Relaxed structures: LiAsF6

In LiAsF6, one As atom in 4 was replaced by P, Ru or Sn. All runs used one cell of 32 atoms, in which the atoms and the lattice relaxed.

LiAsF6 (R-3), relaxed in PBE (Quantum ESPRESSO):
{"group": "R-3", "cell": {"a": 5.201, "c": 13.277}, "sites": [["As", "3a", 0, 0, 0], ["F", "18f", 0.0307, 0.4267, 0.7432], ["Li", "3b", 0, 0, 0.5]]}

P substituting for As in LiAsF6 (R-3), 1 in 4, relaxed in PBE (Quantum ESPRESSO):
{"group": "R-3", "cell": {"a": 10.348, "c": 13.175}, "sites": [["As", "9e", 0, 0.5, 0], ["F", "18f", 0.0123, 0.7998, 0.2581], ["F", "18f", 0.0173, 0.3022, 0.2536], ["F", "18f", 0.0353, 0.8923, 0.9284], ["F", "18f", 0.0436, 0.1814, 0.4095], ["Li", "3b", 0, 0, 0.5], ["Li", "9d", 0, 0.5, 0.5], ["P", "3a", 0, 0, 0]]}

Ru substituting for As in LiAsF6 (R-3), 1 in 4, spin-polarized, relaxed in PBE (Quantum ESPRESSO):
{"group": "R-3", "cell": {"a": 10.492, "c": 13.382}, "sites": [["As", "9e", 0, 0.5, 0], ["F", "18f", 0.0132, 0.3011, 0.2607], ["F", "18f", 0.0193, 0.8042, 0.2551], ["F", "18f", 0.0346, 0.8742, 0.9189], ["F", "18f", 0.0514, 0.1828, 0.4103], ["Li", "3b", 0, 0, 0.5], ["Li", "9d", 0, 0.5, 0.5], ["Ru", "3a", 0, 0, 0]]}

Sn substituting for As in LiAsF6 (R-3), 1 in 4, spin-polarized, relaxed in PBE (Quantum ESPRESSO):
{"group": "R-3", "cell": {"a": 10.716, "c": 13.525}, "sites": [["As", "9e", 0, 0.5, 0], ["F", "18f", 0.0157, 0.2949, 0.2604], ["F", "18f", 0.0193, 0.7972, 0.257], ["F", "18f", 0.0498, 0.88, 0.915], ["F", "18f", 0.0576, 0.1839, 0.4095], ["Li", "3b", 0, 0, 0.5], ["Li", "9d", 0, 0.5, 0.5], ["Sn", "3a", 0, 0, 0]]}
